Cubic MnFeIn4O8 from first principles

MnFeIn4O8 was built from FeIn2O4 (Fd-3m; itself made from MnAl2O4 by substitution) by replacing 50% of the Fe by Mn in an ordered pattern.

Method
We optimised the atoms and lattice with plane-wave PBEsol in GPAW, keeping the symmetry. For comparison we relaxed it with the machine-learned potential SevenNet-0.

Computing times, on virtual CPUs of a shared server
Method | k-points | One run
PBEsol (GPAW) | 6×6×6 | 2.6 min on 8 CPUs
SevenNet-0 | n/a | under 1 s on 1 CPU
One run is the wall time to compute the 14-atom cell from scratch, at fixed geometry with those k-points, plus any analysis of its bands, orbitals and charges, which differs between methods.

The density of states is a broadened average over interpolated bands, and can be 20% or more from the value at the Fermi level itself. The orbitals' densities at the program's own Fermi level add up to more than the PBEsol density of states. Two such values in three are over 10% too low, and some by half. PBEsol often misses the gap of magnetic compounds like this one. The formation energy's elemental references include antiferromagnetic fcc Mn. Bulk MnFeIn4O8 was computed with parallel spins. At its relaxed geometry under PBEsol, one antiparallel start ends about 25 meV per magnetic atom lower, so the moment, gap and stability given are not the ground state's.

Structure
{"space_group": "F-43m (No. 216)", "abc_angstrom": [8.988, 8.988, 8.988], "angles": [90, 90, 90], "sites": [["O", "16e", 0.1173, 0.1173, 0.1173], ["O", "16e", 0.1303, 0.1303, 0.6303], ["Mn", "4c", 0.25, 0.25, 0.25], ["Fe", "4b", 0, 0, 0.5], ["In", "16e", 0.1248, 0.1248, 0.8752]]}

Properties
Property | PBEsol | SevenNet-0
Formation energy (eV/atom) | −1.431 | n/a
Spin moment per atom (μB) | 0.65 | n/a
Volume per atom (Å³) | 12.97 | 13.59
Bulk modulus (GPa) | n/a | 128
Density of states within 0.4 eV of E_F (states/eV per atom) | 0.23 | n/a

It has no band gap in PBEsol, and the states at the Fermi level are mainly Fe d.

Stability
At 0 K, SevenNet-0 finds no imaginary vibration at the zone centre.